AgCdSbS4 (C2)

AgCdSbS4 was modelled from NaCdPS4 (I-4) by replacing Na by Ag, then replacing P by Sb, then rearranging the Ag and Sb atoms into a pattern of space group C2.

Method
The geometry is from r2SCAN (VASP, 450 eV cutoff) under symmetry constraints. Values from the hybrid HSE06 (VASP) follow a separate relaxation.

Computing times, on virtual CPUs of a shared Intel Xeon server
Method | k-points | One run
r2SCAN (VASP) | 3×3×3 | not given
r2SCAN (GPAW) | 3×3×3 | 34 min on 8 CPUs
r2SCAN+D3(BJ) (VASP) | 3×3×3 | not given
HSE06 (VASP) | 2×2×2 | not given
r2SCAN50 (VASP) | 2×2×2 | not given
One run is the wall time to compute the 21-atom cell from scratch, at fixed geometry with those k-points, plus any analysis of its bands, orbitals and charges, which differs between methods. Semilocal runs correct the energies, forces and stresses of HSE06 (VASP) for a coarse k-mesh, and a single run's time leaves them out.

An atom moved by 1.1 Å as the cell relaxed, so its bonds may not be those that it was built with. The cell's proportions changed by 42% as it relaxed. Spin-orbit coupling is left out of the properties listed below, though the crystal holds Sb. The formation energy's elemental references include the S8 molecule. The HSE06 k-mesh is coarse, which can put its gap about 0.1 eV off.

Structure
The crystal is monoclinic, C2 (No. 5), with a = 9.603 Å, b = 8.661 Å, c = 13.530 Å, β = 106.7°. Its sites are Ag 4c (0.307, 0.184, 0.3874), 2b (0, 0.395, 1/2); Sb 2a (0, 0.603, 0), 4c (0.344, 0.417, 0.1685); S 4c (0.078, 0.084, 0.6948), 4c (0.055, 0.496, 0.6759), 4c (0.279, 0.543, 0.0040), 4c (0.130, 0.299, 0.1807), 4c (0.254, 0.355, 0.5132), 4c (0.059, 0.782, 0.1536); Cd 4c (0.305, 0.113, 0.6281), 2a (0, 0.206, 0).

Properties
Property | r2SCAN | HSE06
Band gap (eV) | 0.70 | 1.31
Formation energy (eV/atom) | −0.161 | −0.097
Volume per atom (Å³) | 25.67 | 27.36
Harmonic-mean hole mass (m_e) | 1.87 | n/a

In r2SCAN the gap is indirect; the valence edge is mainly S p and Ag d; the conduction edge is mainly S p and Ag d. r2SCAN50 typically makes a semiconductor's gap 2.2 eV too wide. The hybrid r2SCAN50 in the program VASP disagrees on the band gap, giving 3.44 eV.

Stability
At 0 K, the machine-learned potential MACE-MPA-0 finds no imaginary vibration at the zone centre. In r2SCAN another ordering, of space group C2, lies 161 meV/atom lower.